Relaxed structures: Ru2IrCo2

In Ru2IrCo2, a fraction x of the Ir atoms was replaced by Cu. Every composition used one cell of 15 atoms with 3 of these sites, and the atoms and the lattice relaxed.

Ru2IrCo2 (Cm), spin-polarized, relaxed in PBEsol:
{"group": "Cm", "cell": {"a": 4.539, "b": 2.622, "c": 10.547, "beta": 98.21}, "sites": [["Co", "2a", 0.2016, 0, 0.6051], ["Co", "2a", 0.4992, 0.5, 0.9973], ["Ir", "2a", 0.3015, 0.5, 0.4046], ["Ru", "2a", 0.1001, 0.5, 0.8002], ["Ru", "2a", 0.3976, 0, 0.1927]]}

Ru2CuCo2 (Cm), spin-polarized, relaxed in PBEsol:
{"group": "Cm", "cell": {"a": 4.463, "b": 2.578, "c": 10.447, "beta": 98.18}, "sites": [["Co", "2a", 0.2006, 0, 0.602], ["Co", "2a", 0.4999, 0.5, 0.9998], ["Cu", "2a", 0.302, 0.5, 0.4059], ["Ru", "2a", 0.0994, 0.5, 0.7982], ["Ru", "2a", 0.398, 0, 0.194]]}
